Relaxed structures: PbSnO3

The crystal structure of PbSnO3 was changed from Pm-3m to I4/m or Pmmm. The composition was held, and the atoms and the lattice relaxed within each structure's symmetry.

PbSnO3 (I4/m), relaxed in PBEsol (VASP):
{"group": "I4/m", "cell": {"a": 13.196, "c": 3.909}, "sites": [["O", "8h", 0.0092, 0.6021, 0.5], ["O", "8h", 0.0613, 0.2479, 0], ["O", "8h", 0.1687, 0.7217, 0], ["Pb", "8h", 0.1429, 0.181, 0.5], ["Sn", "8h", 0.0413, 0.6445, 0]]}

PbSnO3 (I4/m), relaxed in PBE (CP2K):
{"group": "I4/m", "cell": {"a": 13.574, "c": 3.964}, "sites": [["O", "8h", 0.0076, 0.6021, 0.5], ["O", "8h", 0.0594, 0.2474, 0], ["O", "8h", 0.1668, 0.7218, 0], ["Pb", "8h", 0.1428, 0.1836, 0.5], ["Sn", "8h", 0.0411, 0.6461, 0]]}
